Relaxed structures: MnCo2Sn

In MnCo2Sn, one Co atom in 16 was replaced by Mg or Bi. All runs used one cell of 32 atoms, in which the atoms and the lattice relaxed.

Mg substituting for Co in MnCo2Sn (Fm-3m), 1 in 16, spin-polarized, relaxed in r2SCAN:
{"group": "F-43m", "cell": {"a": 12.025}, "sites": [["Co", "4b", 0, 0, 0.5], ["Co", "4c", 0.25, 0.25, 0.25], ["Co", "4d", 0.25, 0.25, 0.75], ["Co", "24f", 0, 0, 0.2474], ["Co", "24g", 0.0011, 0.25, 0.25], ["Mg", "4a", 0, 0, 0], ["Mn", "16e", 0.1241, 0.1241, 0.6241], ["Mn", "16e", 0.1307, 0.1307, 0.1307], ["Sn", "16e", 0.1238, 0.1238, 0.3762], ["Sn", "16e", 0.1302, 0.1302, 0.8698]]}

Mg substituting for Co in MnCo2Sn (Fm-3m), 1 in 16, spin-polarized, relaxed in PBEsol:
{"group": "F-43m", "cell": {"a": 11.874}, "sites": [["Co", "4b", 0, 0, 0.5], ["Co", "4c", 0.25, 0.25, 0.25], ["Co", "4d", 0.25, 0.25, 0.75], ["Co", "24f", 0, 0, 0.2484], ["Co", "24g", 0.0011, 0.25, 0.25], ["Mg", "4a", 0, 0, 0], ["Mn", "16e", 0.1241, 0.1241, 0.6241], ["Mn", "16e", 0.1283, 0.1283, 0.1283], ["Sn", "16e", 0.1241, 0.1241, 0.3759], ["Sn", "16e", 0.129, 0.129, 0.871]]}

Bi substituting for Co in MnCo2Sn (Fm-3m), 1 in 16, spin-polarized, relaxed in r2SCAN:
{"group": "F-43m", "cell": {"a": 12.175}, "sites": [["Bi", "4a", 0, 0, 0], ["Co", "4b", 0, 0, 0.5], ["Co", "4c", 0.25, 0.25, 0.25], ["Co", "4d", 0.25, 0.25, 0.75], ["Co", "24f", 0, 0, 0.247], ["Co", "24g", 0.0018, 0.25, 0.25], ["Mn", "16e", 0.1222, 0.1222, 0.6222], ["Mn", "16e", 0.1339, 0.1339, 0.1339], ["Sn", "16e", 0.1235, 0.1235, 0.3765], ["Sn", "16e", 0.1366, 0.1366, 0.8634]]}

Bi substituting for Co in MnCo2Sn (Fm-3m), 1 in 16, spin-polarized, relaxed in PBEsol:
{"group": "F-43m", "cell": {"a": 12.011}, "sites": [["Bi", "4a", 0, 0, 0], ["Co", "4b", 0, 0, 0.5], ["Co", "4c", 0.25, 0.25, 0.25], ["Co", "4d", 0.25, 0.25, 0.75], ["Co", "24f", 0, 0, 0.2486], ["Co", "24g", 0.0023, 0.25, 0.25], ["Mn", "16e", 0.1223, 0.1223, 0.6223], ["Mn", "16e", 0.1311, 0.1311, 0.1311], ["Sn", "16e", 0.1238, 0.1238, 0.3762], ["Sn", "16e", 0.1353, 0.1353, 0.8647]]}
